Computed properties of Al3As3Si3SeS2 (P31m)

This crystal was derived from AlAsSiS (P3m1) by replacing 33.3% of the S by Se in an ordered pattern.

How was it computed?
We optimised the atoms and lattice with plane-wave HSE06+D3 in VASP, keeping the symmetry. For comparison we relaxed it with r2SCAN+D3(BJ) (our DFT code) and the machine-learned potential PET-OMat-S+D3(BJ).

Computing times, on virtual CPUs of a shared AMD EPYC server
Method | k-points | One run
HSE06+D3 (VASP) | 3×3×2 | not given
r2SCAN+D3(BJ) (our DFT code) | 5×5×4 | 55 s on 1 CPU
r2SCAN+rVV10 (VASP) | 5×5×4 | not given
SCAN+rVV10 (VASP) | 5×5×4 | not given
DD-RSH-CAM (VASP) | 3×3×2 | not given
PET-OMat-S+D3(BJ) | n/a | under 1 s on 1 CPU
One run is the wall time to compute the 12-atom cell from scratch, at fixed geometry with those k-points, plus any analysis of its bands, orbitals and charges, which differs between methods. One run of DD-RSH-CAM (VASP) leaves out the run for its permittivity. Semilocal runs correct the energies, forces and stresses of HSE06+D3 (VASP) for a coarse k-mesh, and a single run's time leaves them out.

The formation energy's elemental references include the S8 molecule. HSE06+D3 (VASP): In tests on layered crystals, this functional mostly had a layer's own lattice within 1%, but put the layers 2 to 3% too far apart. The HSE06+D3 k-mesh is coarse, which can put its gap about 0.05 eV off.

Where are the atoms?
Trigonal, P31m (No. 157), with a = 6.327 Å, c = 8.075 Å
Al 3c (0, 0.3389, 0.990)
Si 3c (0, 0.3331, 0.290)
Se 1a (0, 0, 0.848)
S 2b (1/3, 2/3, 0.869)
As 3c (0, 0.6664, 0.425)

Al has 2 S at 2.31, 1 Se at 2.43 and 1 Si at 2.43 Å.

What does the calculation predict?
Property | Method and value
Band gap (eV) | HSE06+D3 gives 1.85, r2SCAN+D3(BJ) gives 1.29
Formation energy (eV/atom) | r2SCAN+D3(BJ) gives −0.549, PET-OMat-S+D3(BJ) gives −0.439
Volume per atom (Å³) | HSE06+D3 gives 23.33, r2SCAN+D3(BJ) gives 22.97, PET-OMat-S+D3(BJ) gives 22.25
Bulk modulus (GPa) | PET-OMat-S+D3(BJ) gives 37
Harmonic-mean electron mass (m_e) | r2SCAN+D3(BJ) gives 0.508
Harmonic-mean hole mass (m_e) | r2SCAN+D3(BJ) gives 0.45

In HSE06+D3 the gap is indirect. PBEsol+D3(BJ) in the program GPAW disagrees on the band gap, giving 0.38 eV.

What is known of its stability?
At 0 K, HSE06+D3 finds no imaginary vibration at the zone centre.